Computed properties of NbSiGa (P4/nmm)

This crystal was modelled from NbSiAs (P4/nmm) by replacing As by Ga.

Method
We optimised the atoms and lattice with plane-wave PBE in VASP, keeping the symmetry. We then ran r2SCAN (VASP) on the result. For comparison we relaxed it with the machine-learned potential PET-OMat-S.

Computing times, on virtual CPUs of a shared server
Method | k-points | One run
PBE (VASP) | 10×10×5 | 79 s on 1 CPU
r2SCAN (VASP) | 10×10×5 | 3.4 min on 1 CPU
PET-OMat-S | n/a | under 1 s on 1 CPU
One run is the wall time to compute the 6-atom cell from scratch, at fixed geometry with those k-points, plus any analysis of its bands, orbitals and charges, which differs between methods.

The density of states is a broadened average over interpolated bands, and can be 20% or more from the value at the Fermi level itself.

Properties
Formation energy (eV/atom): PBE gives −0.201, PET-OMat-S gives −0.215
Volume per atom (Å³): PBE gives 16.75, PET-OMat-S gives 16.86
Bulk modulus (GPa): PET-OMat-S gives 125
Density of states at E_F (states/eV per atom): PBE gives 0.75, r2SCAN gives 0.68

It has no band gap in PBE, and the states at the Fermi level are mainly Nb d.

Stability
At 0 K, PET-OMat-S finds it unstable, with imaginary vibration in a supercell of 24 atoms (down to 36i cm⁻¹).

Structure
The crystal is tetragonal (P4/nmm). Its primitive cell in extended XYZ format, in Å:
6
Lattice="3.4163 0 0 0 3.4163 0 0 0 8.6105" pbc="T T T"
Si 1.708 1.708 0
Si 0 0 0
Ga 1.708 0 4.995
Ga 0 1.708 3.615
Nb 0 1.708 6.605
Nb 1.708 0 2.006